Nb2Ni3 (Immm)

Nb2Ni3 was derived from Nb2Pt3 (Immm) by replacing Pt by Ni.

Method
The geometry is from r2SCAN (500 eV cutoff) under symmetry constraints. Values from PBEsol and the machine-learned potential MACE-MPA-0 follow a separate relaxation.

Computing times, on virtual CPUs of a shared AMD EPYC server
Method | k-points | One run
r2SCAN | 12×12×12 | 91 s on 1 CPU
PBEsol | 12×12×12 | 84 s on 1 CPU
r2SCAN (second run) | 12×12×12 | 64 s on 1 CPU
MACE-MPA-0 | n/a | under 1 s on 1 CPU
One run is the wall time to compute the 5-atom cell from scratch, at fixed geometry with those k-points, plus any analysis of its bands, orbitals and charges, which differs between methods.

The properties listed below are for a state with no moment on Ni. The density of states is a broadened average over interpolated bands, and can be 20% or more from the value at the Fermi level itself.

Structure
The crystal is orthorhombic (Immm). Its primitive cell in POSCAR format:
Nb2Ni3
1.0
-2.6731 0 0
0 3.6683 0
1.3365 -1.8342 -6.8043
Nb Ni
2 3
Direct
0.608 0.608 0.2161
0.392 0.392 0.7839
0 0 0
0.7951 0.7951 0.5903
0.2049 0.2049 0.4097

Stability
At 0 K, r2SCAN finds no imaginary vibration at the zone centre.

Properties
Formation energy (eV/atom): r2SCAN gives −0.166, PBEsol gives −0.206, MACE-MPA-0 gives −0.183
Volume per atom (Å³): r2SCAN gives 13.34, PBEsol gives 13.14, MACE-MPA-0 gives 13.77
Bulk modulus (GPa): PBEsol gives 216, MACE-MPA-0 gives 192
Density of states at E_F (states/eV per atom): r2SCAN gives 0.75, PBEsol gives 0.80
Shear modulus (GPa): PBEsol gives 72, MACE-MPA-0 gives 64
Debye temperature from elasticity (K): PBEsol gives 399, MACE-MPA-0 gives 377
Highest phonon at Γ (cm⁻¹): r2SCAN gives 245, PBEsol gives 247, MACE-MPA-0 gives 201

It has no band gap in r2SCAN, and the states at the Fermi level are mainly Ni d and Nb d.